Relaxed structures: Hf8S11ClSe4

A second Cl atom was put on S sites at different distances from the first, in Cl-doped Hf2S3Se. All runs used one cell of 24 atoms, in which the atoms and the lattice relaxed.

Hf8S11ClSe4 (P3m1), spin-polarized, relaxed in r2SCAN+D3(BJ):
{"group": "P3m1", "cell": {"a": 7.297, "c": 11.967}, "sites": [["Cl", "1a", 0, 0, 0.3679], ["Hf", "1b", "1/3", "2/3", 0.002], ["Hf", "1b", "1/3", "2/3", 0.4913], ["Hf", "3d", 0.3334, 0.1667, 0.0019], ["Hf", "3d", 0.3443, 0.1721, 0.4953], ["S", "1a", 0, 0, 0.8827], ["S", "1c", "2/3", "1/3", 0.1211], ["S", "3d", 0.0003, 0.5001, 0.8824], ["S", "3d", 0.1667, 0.3334, 0.1215], ["S", "3d", 0.5012, 0.0023, 0.3737], ["Se", "1c", "2/3", "1/3", 0.6325], ["Se", "3d", 0.1655, 0.3309, 0.6259]]}

Hf8S11ClSe4 (P3m1), spin-polarized, relaxed in PBE+D3(BJ):
{"group": "P3m1", "cell": {"a": 7.246, "c": 11.754}, "sites": [["Cl", "1a", 0, 0, 0.3647], ["Hf", "1b", "1/3", "2/3", 0.0013], ["Hf", "1b", "1/3", "2/3", 0.4912], ["Hf", "3d", 0.3334, 0.1667, 0.0015], ["Hf", "3d", 0.3436, 0.1718, 0.4957], ["S", "1a", 0, 0, 0.878], ["S", "1c", "2/3", "1/3", 0.1248], ["S", "3d", 0.0002, 0.5001, 0.8778], ["S", "3d", 0.1669, 0.3338, 0.1248], ["S", "3d", 0.5014, 0.0028, 0.37], ["Se", "1c", "2/3", "1/3", 0.6373], ["Se", "3d", 0.1656, 0.3311, 0.6311]]}

Hf4S5ClSe2 (Cm), close pair, spin-polarized, relaxed in r2SCAN+D3(BJ):
{"group": "Cm", "cell": {"a": 12.586, "b": 7.27, "c": 12.015, "beta": 90.11}, "sites": [["Cl", "2a", 0.1669, 0.5, 0.6314], ["Cl", "2a", 0.4998, 0, 0.8731], ["Hf", "2a", 0.3278, 0, 0.0012], ["Hf", "2a", 0.3333, 0.5, 0.9981], ["Hf", "2a", 0.3333, 0, 0.5081], ["Hf", "2a", 0.3387, 0.5, 0.5041], ["Hf", "4b", 0.0808, 0.242, 0.5038], ["Hf", "4b", 0.086, 0.2416, 0.0015], ["S", "2a", 0.001, 0, 0.8784], ["S", "2a", 0.1651, 0.5, 0.1167], ["S", "2a", 0.1655, 0, 0.6258], ["S", "2a", 0.1671, 0, 0.1235], ["S", "4b", 0.249, 0.2482, 0.8781], ["S", "4b", 0.4175, 0.2473, 0.1166], ["S", "4b", 0.4177, 0.252, 0.6261], ["Se", "2a", 0.001, 0.5, 0.3733], ["Se", "2a", 0.4996, 0.5, 0.3671], ["Se", "4b", 0.2494, 0.252, 0.3734]]}

Hf4S5ClSe2 (Cm), close pair, spin-polarized, relaxed in PBE+D3(BJ):
{"group": "Cm", "cell": {"a": 12.498, "b": 7.219, "c": 11.822, "beta": 90.08}, "sites": [["Cl", "2a", 0.1669, 0.5, 0.6344], ["Cl", "2a", 0.4998, 0, 0.8703], ["Hf", "2a", 0.3281, 0, 0.002], ["Hf", "2a", 0.3333, 0, 0.5079], ["Hf", "2a", 0.3334, 0.5, 0.9987], ["Hf", "2a", 0.3384, 0.5, 0.5035], ["Hf", "4b", 0.0809, 0.2423, 0.5033], ["Hf", "4b", 0.0859, 0.242, 0.0022], ["S", "2a", 0.0011, 0, 0.8753], ["S", "2a", 0.1652, 0.5, 0.1213], ["S", "2a", 0.1654, 0, 0.6291], ["S", "2a", 0.167, 0, 0.128], ["S", "4b", 0.2492, 0.248, 0.8752], ["S", "4b", 0.4175, 0.2474, 0.1214], ["S", "4b", 0.4175, 0.2522, 0.6292], ["Se", "2a", 0.0009, 0.5, 0.3682], ["Se", "2a", 0.4996, 0.5, 0.3622], ["Se", "4b", 0.2495, 0.2517, 0.3683]]}

Hf4S5ClSe2 (P3m1), middle pair, spin-polarized, relaxed in r2SCAN+D3(BJ):
{"group": "P3m1", "cell": {"a": 7.269, "c": 12.009}, "sites": [["Cl", "1a", 0, 0, 0.3688], ["Cl", "1c", "2/3", "1/3", 0.1267], ["Hf", "1b", "1/3", "2/3", 0.0021], ["Hf", "1b", "1/3", "2/3", 0.4916], ["Hf", "3d", 0.3224, 0.1612, 0.9987], ["Hf", "3d", 0.3438, 0.1719, 0.4961], ["S", "1a", 0, 0, 0.8766], ["S", "3d", 0.1654, 0.3308, 0.122], ["S", "3d", 0.5014, 0.0027, 0.3738], ["S", "3d", 0.5015, 0.0031, 0.8834], ["Se", "1c", "2/3", "1/3", 0.6329], ["Se", "3d", 0.1657, 0.3315, 0.6266]]}

Hf4S5ClSe2 (P3m1), middle pair, spin-polarized, relaxed in PBE+D3(BJ):
{"group": "P3m1", "cell": {"a": 7.218, "c": 11.82}, "sites": [["Cl", "1a", 0, 0, 0.3658], ["Cl", "1c", "2/3", "1/3", 0.1295], ["Hf", "1b", "1/3", "2/3", 0.0012], ["Hf", "1b", "1/3", "2/3", 0.4921], ["Hf", "3d", 0.3229, 0.1614, 0.998], ["Hf", "3d", 0.3433, 0.1717, 0.4966], ["S", "1a", 0, 0, 0.8722], ["S", "3d", 0.1656, 0.3311, 0.1248], ["S", "3d", 0.5013, 0.0025, 0.3707], ["S", "3d", 0.5015, 0.0031, 0.8785], ["Se", "1c", "2/3", "1/3", 0.6377], ["Se", "3d", 0.1658, 0.3316, 0.6318]]}

Hf4S5ClSe2 (P3m1), far pair, spin-polarized, relaxed in r2SCAN+D3(BJ):
{"group": "P3m1", "cell": {"a": 7.27, "c": 12.02}, "sites": [["Cl", "1a", 0, 0, 0.3677], ["Cl", "1a", 0, 0, 0.8775], ["Hf", "1b", "1/3", "2/3", 0.0021], ["Hf", "1b", "1/3", "2/3", 0.4905], ["Hf", "3d", 0.3441, 0.172, 0.4947], ["Hf", "3d", 0.3445, 0.1723, 0.0053], ["S", "1c", "2/3", "1/3", 0.1272], ["S", "3d", 0.165, 0.33, 0.1206], ["S", "3d", 0.5011, 0.0023, 0.8823], ["S", "3d", 0.5012, 0.0024, 0.3729], ["Se", "1c", "2/3", "1/3", 0.6315], ["Se", "3d", 0.1657, 0.3313, 0.6254]]}

Hf4S5ClSe2 (P3m1), far pair, spin-polarized, relaxed in PBE+D3(BJ):
{"group": "P3m1", "cell": {"a": 7.219, "c": 11.831}, "sites": [["Cl", "1a", 0, 0, 0.3643], ["Cl", "1a", 0, 0, 0.8738], ["Hf", "1b", "1/3", "2/3", 0.0015], ["Hf", "1b", "1/3", "2/3", 0.4901], ["Hf", "3d", 0.3435, 0.1718, 0.4947], ["Hf", "3d", 0.3439, 0.172, 0.0052], ["S", "1c", "2/3", "1/3", 0.1307], ["S", "3d", 0.1653, 0.3305, 0.1242], ["S", "3d", 0.5012, 0.0025, 0.8782], ["S", "3d", 0.5013, 0.0026, 0.3692], ["Se", "1c", "2/3", "1/3", 0.6359], ["Se", "3d", 0.1659, 0.3319, 0.6298]]}
